Relaxed structures: FeCo3Pd

A uniaxial stress strained FeCo3Pd along [010]. Positive strain is tensile. Indices refer to the conventional cell of the ordered crystal (P-1). The atoms and the rest of the lattice relaxed, so that the only stress is the imposed one.

FeCo3Pd (P-1), spin-polarized, relaxed in PBEsol:
{"group": "P-1", "cell": {"a": 5.68, "b": 6.663, "c": 6.735, "alpha": 70.01, "beta": 84.75, "gamma": 74.55}, "sites": [["Co", "2i", 0.0408, 0.3197, 0.2882], ["Co", "2i", 0.1177, 0.6319, 0.3765], ["Co", "2i", 0.2171, 0.9295, 0.4693], ["Co", "2i", 0.2804, 0.5778, 0.0297], ["Co", "2i", 0.365, 0.8734, 0.1274], ["Co", "2i", 0.4772, 0.1636, 0.2232], ["Fe", "2i", 0.0798, 0.9674, 0.8179], ["Fe", "2i", 0.3329, 0.2157, 0.5708], ["Pd", "2i", 0.17, 0.2722, 0.9296], ["Pd", "2i", 0.422, 0.535, 0.6769]]}

FeCo3Pd (P-1), +0.5% uniaxial strain along [010], spin-polarized, relaxed in PBEsol:
{"group": "P-1", "cell": {"a": 5.674, "b": 6.696, "c": 6.728, "alpha": 69.76, "beta": 84.79, "gamma": 74.62}, "sites": [["Co", "2i", 0.0404, 0.3197, 0.2882], ["Co", "2i", 0.1178, 0.6319, 0.3765], ["Co", "2i", 0.2174, 0.9296, 0.4694], ["Co", "2i", 0.2798, 0.5778, 0.0292], ["Co", "2i", 0.3651, 0.8733, 0.1272], ["Co", "2i", 0.4775, 0.1638, 0.2237], ["Fe", "2i", 0.0796, 0.9678, 0.8179], ["Fe", "2i", 0.3328, 0.2158, 0.5712], ["Pd", "2i", 0.1703, 0.2719, 0.9298], ["Pd", "2i", 0.4223, 0.5351, 0.6768]]}

FeCo3Pd (P-1), +1% uniaxial strain along [010], spin-polarized, relaxed in PBEsol:
{"group": "P-1", "cell": {"a": 5.669, "b": 6.721, "c": 6.729, "alpha": 69.5, "beta": 74.69, "gamma": 84.84}, "sites": [["Co", "2i", 0.0221, 0.2758, 0.336], ["Co", "2i", 0.1349, 0.373, 0.6268], ["Co", "2i", 0.2208, 0.4713, 0.9221], ["Co", "2i", 0.2823, 0.0306, 0.5703], ["Co", "2i", 0.3821, 0.1235, 0.8682], ["Co", "2i", 0.46, 0.2119, 0.1803], ["Fe", "2i", 0.1674, 0.9284, 0.2839], ["Fe", "2i", 0.4205, 0.6821, 0.5318], ["Pd", "2i", 0.0773, 0.8233, 0.9649], ["Pd", "2i", 0.3293, 0.5701, 0.2283]]}

FeCo3Pd (P-1), +1.5% uniaxial strain along [010], spin-polarized, relaxed in PBEsol:
{"group": "P-1", "cell": {"a": 5.666, "b": 6.715, "c": 6.763, "alpha": 69.25, "beta": 74.73, "gamma": 84.85}, "sites": [["Co", "2i", 0.0218, 0.2753, 0.3357], ["Co", "2i", 0.1348, 0.3732, 0.6269], ["Co", "2i", 0.2214, 0.4717, 0.9222], ["Co", "2i", 0.2821, 0.0307, 0.5702], ["Co", "2i", 0.3821, 0.1235, 0.8681], ["Co", "2i", 0.4603, 0.2117, 0.1803], ["Fe", "2i", 0.1675, 0.928, 0.2838], ["Fe", "2i", 0.4206, 0.682, 0.5314], ["Pd", "2i", 0.077, 0.8233, 0.9647], ["Pd", "2i", 0.3291, 0.5699, 0.2285]]}

FeCo3Pd (P-1), +1.5% uniaxial strain along [010], other dimensions held, spin-polarized, relaxed in PBEsol:
{"group": "P-1", "cell": {"a": 5.686, "b": 6.747, "c": 6.763, "alpha": 69.74, "beta": 74.32, "gamma": 84.6}, "sites": [["Co", "2i", 0.0223, 0.2759, 0.3363], ["Co", "2i", 0.1355, 0.3728, 0.6269], ["Co", "2i", 0.2203, 0.4706, 0.9226], ["Co", "2i", 0.2825, 0.0307, 0.5703], ["Co", "2i", 0.3825, 0.1237, 0.8673], ["Co", "2i", 0.4592, 0.2115, 0.1802], ["Fe", "2i", 0.167, 0.9286, 0.2838], ["Fe", "2i", 0.4205, 0.6816, 0.5323], ["Pd", "2i", 0.0777, 0.8232, 0.9645], ["Pd", "2i", 0.329, 0.5701, 0.2283]]}
